Relaxed structures: Ti2Ni2AlBi

In Ti2Ni2AlBi, one Ti atom in 8 was replaced by Nb or Ta. All runs used one cell of 24 atoms, in which the atoms and the lattice relaxed.

Ti2Ni2AlBi (I-42d), relaxed in r2SCAN (our DFT code):
{"group": "I-42d", "cell": {"a": 5.873, "c": 11.739}, "sites": [["Al", "4a", 0, 0, 0], ["Bi", "4b", 0, 0, 0.5], ["Ni", "8d", 0.2317, 0.75, 0.125], ["Ti", "8c", 0, 0, 0.2409]]}

Ti2Ni2AlBi (I-42d), relaxed in vdW-DF3-opt1 (Quantum ESPRESSO):
{"group": "I-42d", "cell": {"a": 5.852, "c": 11.683}, "sites": [["Al", "4a", 0, 0, 0], ["Bi", "4b", 0, 0, 0.5], ["Ni", "8d", 0.2303, 0.75, 0.125], ["Ti", "8c", 0, 0, 0.2416]]}

Ti2Ni2AlBi (I-42d), relaxed in r2SCAN+rVV10 (our DFT code):
{"group": "I-42d", "cell": {"a": 5.855, "c": 11.701}, "sites": [["Al", "4a", 0, 0, 0], ["Bi", "4b", 0, 0, 0.5], ["Ni", "8d", 0.2321, 0.75, 0.125], ["Ti", "8c", 0, 0, 0.2412]]}

Ti2Ni2AlBi (started in I-42d), relaxed in HSE06 (our DFT code):
{"group": "Fdd2", "cell": {"a": 8.268, "b": 8.269, "c": 11.7}, "sites": [["Al", "8a", 0, 0, 0.25], ["Bi", "8a", 0, 0, 0.75], ["Ni", "16b", 0.0086, 0.2414, 0.375], ["Ti", "8a", 0, 0, 0.0093], ["Ti", "8a", 0, 0, 0.4907]]}

Nb substituting for Ti in Ti2Ni2AlBi (I-42d), 1 in 8, relaxed in r2SCAN (our DFT code):
24
Lattice="-2.9386 2.9462 -5.8791 2.9386 -2.9462 -5.8791 -5.8678 -5.8829 0" pbc="T T T"
Ti -0.003 -0.004 -8.926
Bi -2.931 -5.885 -8.788
Ti -2.933 -2.937 -8.716
Ni -1.469 -1.583 -7.358
Ni -4.41 -4.31 -7.344
Nb -5.87 -2.939 -5.967
Ti 0.002 -2.944 -5.99
Bi 0.006 -5.857 -5.876
Al -2.921 -2.94 -5.88
Al 2.925 -2.948 -5.88
Bi -0.001 -0.031 -5.876
Ti -2.931 -5.885 -5.759
Ti -2.936 0.002 -5.782
Ni -4.286 -7.36 -4.404
Ni -1.577 -4.41 -4.404
Ni -4.312 -1.477 -4.423
Ni -1.561 1.481 -4.423
Ti -2.931 -2.937 -3.047
Al -2.936 0.002 -2.95
Al -2.931 -5.885 -2.947
Bi 0.002 -2.944 -2.94
Ti -0.001 -0.004 -2.837
Ni -4.392 -4.514 -1.465
Ni -1.465 -1.358 -1.479

Nb substituting for Ti in Ti2Ni2AlBi (I-42d), 1 in 8, relaxed in PBEsol (our DFT code):
24
Lattice="-2.9231 2.9305 -5.8432 2.9231 -2.9305 -5.8432 -5.8362 -5.8511 0" pbc="T T T"
Ti -0.003 -0.004 -8.863
Bi -2.916 -5.854 -8.735
Ti -2.917 -2.922 -8.672
Ni -4.385 -4.289 -7.3
Ni -1.461 -1.572 -7.313
Nb -5.839 -2.923 -5.922
Ti 0.002 -2.928 -5.944
Bi 0.006 -5.826 -5.84
Al -2.905 -2.924 -5.844
Al 2.91 -2.932 -5.844
Ti -2.921 0.002 -5.755
Bi -0.001 -0.03 -5.84
Ti -2.916 -5.854 -5.733
Ni -4.265 -7.321 -4.377
Ni -1.566 -4.386 -4.377
Ni -4.29 -1.468 -4.395
Ni -1.551 1.473 -4.395
Ti -2.915 -2.921 -3.02
Al -2.916 -5.854 -2.929
Bi 0.002 -2.928 -2.922
Al -2.921 0.002 -2.932
Ti -0.001 -0.004 -2.829
Ni -4.37 -4.487 -1.457
Ni -1.457 -1.353 -1.47

Nb substituting for Ti in Ti2Ni2AlBi (I-42d), 1 in 8, relaxed in r2SCAN+rVV10 (our DFT code):
24
Lattice="-2.9297 2.9377 -5.8604 2.9297 -2.9377 -5.8604 -5.8499 -5.8659 0" pbc="T T T"
Ti -0.003 -0.004 -8.894
Bi -2.923 -5.868 -8.76
Ti -2.924 -2.929 -8.691
Ni -4.396 -4.3 -7.321
Ni -1.464 -1.576 -7.335
Ti 0.002 -2.935 -5.967
Bi 0.006 -5.84 -5.857
Nb -5.852 -2.931 -5.945
Al -2.911 -2.932 -5.861
Al 2.916 -2.939 -5.861
Bi -0.001 -0.031 -5.857
Ti -2.927 0.002 -5.767
Ti -2.923 -5.868 -5.745
Ni -4.275 -7.339 -4.39
Ni -1.57 -4.398 -4.39
Ni -4.301 -1.472 -4.408
Ni -1.554 1.476 -4.408
Ti -2.922 -2.929 -3.034
Al -2.923 -5.868 -2.938
Bi 0.002 -2.935 -2.931
Al -2.927 0.002 -2.94
Ti -0.001 -0.004 -2.831
Ni -4.379 -4.498 -1.46
Ni -1.461 -1.357 -1.474

Nb substituting for Ti in Ti2Ni2AlBi (I-42d), 1 in 8, relaxed in HSE06 (our DFT code):
24
Lattice="-2.926 2.9321 -5.8546 2.926 -2.9321 -5.8546 -5.8442 -5.8565 0" pbc="T T T"
Ti -0.004 -0.004 -8.888
Bi -2.92 -5.858 -8.758
Ti -2.921 -2.923 -8.677
Ni -4.39 -4.3 -7.316
Ni -1.463 -1.568 -7.327
Ti 0.002 -2.93 -5.967
Bi 0.006 -5.833 -5.85
Nb -5.846 -2.926 -5.945
Al -2.91 -2.926 -5.854
Al 2.914 -2.934 -5.854
Bi -0.002 -0.027 -5.85
Ti -2.924 0.002 -5.758
Ti -2.92 -5.858 -5.734
Ni -4.278 -7.325 -4.386
Ni -1.563 -4.391 -4.386
Ni -4.3 -1.468 -4.403
Ni -1.548 1.472 -4.403
Ti -2.918 -2.924 -3.034
Al -2.92 -5.858 -2.935
Bi 0.002 -2.93 -2.929
Al -2.924 0.002 -2.939
Ti -0.001 -0.006 -2.823
Ni -4.376 -4.484 -1.461
Ni -1.459 -1.361 -1.472

Ta substituting for Ti in Ti2Ni2AlBi (I-42d), 1 in 8, relaxed in r2SCAN (our DFT code):
24
Lattice="-2.9388 2.9491 -5.8773 2.9388 -2.9491 -5.8773 -5.86 -5.8806 0" pbc="T T T"
Ti -0.003 -0.006 -8.927
Bi -2.926 -5.885 -8.778
Ti -2.93 -2.936 -8.715
Ni -1.468 -1.583 -7.356
Ni -4.408 -4.308 -7.339
Ta -5.864 -2.936 -5.962
Ti 0.004 -2.945 -5.988
Bi 0.008 -5.856 -5.875
Al -2.923 -2.941 -5.879
Al 2.932 -2.948 -5.879
Bi 0.001 -0.033 -5.875
Ti -2.926 -5.885 -5.752
Ti -2.934 0.004 -5.781
Ni -4.276 -7.36 -4.401
Ni -1.575 -4.41 -4.401
Ni -4.318 -1.482 -4.431
Ni -1.551 1.491 -4.431
Ti -2.927 -2.934 -3.05
Al -2.934 0.004 -2.951
Al -2.926 -5.885 -2.938
Bi 0.004 -2.945 -2.938
Ti 0 -0.004 -2.837
Ni -4.382 -4.513 -1.462
Ni -1.462 -1.357 -1.478

Ta substituting for Ti in Ti2Ni2AlBi (I-42d), 1 in 8, relaxed in PBEsol (our DFT code):
24
Lattice="-2.9238 2.9343 -5.8427 2.9238 -2.9343 -5.8427 -5.8287 -5.8499 0" pbc="T T T"
Ti -0.003 -0.007 -8.866
Bi -2.919 0.005 -8.762
Bi -2.91 -5.855 -8.725
Ti -2.914 -2.921 -8.672
Ni -4.383 -4.288 -7.297
Ni -1.46 -1.573 -7.313
Ta -5.833 -2.92 -5.919
Ti 0.005 -2.93 -5.944
Bi 0.008 -5.824 -5.84
Al -2.905 -2.926 -5.845
Al 2.915 -2.933 -5.845
Ti -2.919 0.005 -5.755
Bi 0.001 -0.035 -5.84
Ti -2.91 -5.855 -5.728
Ni -4.255 -7.323 -4.375
Ni -1.564 -4.386 -4.375
Ni -4.296 -1.472 -4.402
Ni -1.542 1.482 -4.402
Ti -2.911 -2.918 -3.023
Al -2.91 -5.855 -2.923
Al -2.919 0.005 -2.934
Ti 0 -0.003 -2.83
Ni -4.36 -4.487 -1.454
Ni -1.454 -1.352 -1.47

Ta substituting for Ti in Ti2Ni2AlBi (I-42d), 1 in 8, relaxed in vdW-DF3-opt1 (Quantum ESPRESSO):
24
Lattice="-2.9291 2.94 -5.8506 2.9291 -2.94 -5.8506 -5.8377 -5.8597 0" pbc="T T T"
Ti -0.003 -0.008 -8.879
Bi -2.924 0.005 -8.774
Bi -2.914 -5.865 -8.737
Ti -2.919 -2.927 -8.683
Ni -4.389 -4.286 -7.308
Ni -1.462 -1.587 -7.323
Ti 0.005 -2.935 -5.953
Ta -5.843 -2.925 -5.929
Al -2.91 -2.931 -5.853
Al 2.92 -2.939 -5.853
Bi 0.009 -5.834 -5.847
Ti -2.924 0.005 -5.761
Bi 0.001 -0.036 -5.847
Ti -2.914 -5.865 -5.734
Ni -4.25 -7.336 -4.38
Ni -1.577 -4.394 -4.38
Ni -4.292 -1.474 -4.408
Ni -1.556 1.484 -4.408
Ti -2.916 -2.922 -3.029
Al -2.914 -5.865 -2.927
Al -2.924 0.005 -2.938
Ti 0 -0.003 -2.833
Ni -4.367 -4.503 -1.457
Ni -1.457 -1.343 -1.472

Ta substituting for Ti in Ti2Ni2AlBi (I-42d), 1 in 8, relaxed in r2SCAN+rVV10 (our DFT code):
24
Lattice="-2.9301 2.9403 -5.8582 2.9301 -2.9403 -5.8582 -5.8428 -5.8632 0" pbc="T T T"
Ti -0.003 -0.006 -8.895
Bi -2.926 0.004 -8.786
Bi -2.917 -5.868 -8.75
Ti -2.921 -2.928 -8.69
Ni -4.395 -4.297 -7.316
Ni -1.463 -1.576 -7.332
Ti 0.004 -2.936 -5.965
Bi 0.008 -5.839 -5.855
Ta -5.847 -2.927 -5.941
Al -2.914 -2.932 -5.86
Al 2.923 -2.94 -5.86
Bi 0.001 -0.033 -5.855
Ti -2.926 0.004 -5.765
Ti -2.917 -5.868 -5.737
Ni -4.266 -7.338 -4.387
Ni -1.568 -4.397 -4.387
Ni -4.307 -1.477 -4.415
Ni -1.545 1.486 -4.415
Ti -2.918 -2.925 -3.036
Al -2.917 -5.868 -2.93
Al -2.926 0.004 -2.941
Ti 0 -0.004 -2.831
Ni -4.37 -4.497 -1.457
Ni -1.458 -1.355 -1.473

Ta substituting for Ti in Ti2Ni2AlBi (I-42d), 1 in 8, relaxed in HSE06 (our DFT code):
24
Lattice="-2.9265 2.9353 -5.8549 2.9265 -2.9353 -5.8549 -5.838 -5.8557 0" pbc="T T T"
Ti -0.004 -0.006 -8.892
Bi -2.915 -5.859 -8.753
Ti -2.918 -2.923 -8.679
Ni -4.387 -4.302 -7.315
Ni -1.463 -1.567 -7.327
Ti 0.004 -2.932 -5.967
Bi 0.007 -5.832 -5.851
Ta -5.842 -2.924 -5.943
Al -2.911 -2.928 -5.856
Al 2.919 -2.935 -5.856
Bi 0 -0.031 -5.851
Ti -2.923 0.004 -5.757
Ti -2.915 -5.859 -5.73
Ni -4.269 -7.327 -4.385
Ni -1.561 -4.392 -4.385
Ni -4.305 -1.471 -4.409
Ni -1.541 1.479 -4.409
Ti -2.915 -2.922 -3.037
Al -2.915 -5.859 -2.93
Bi 0.004 -2.932 -2.928
Al -2.923 0.004 -2.939
Ti -0.001 -0.005 -2.824
Ni -4.37 -4.482 -1.46
Ni -1.456 -1.361 -1.472
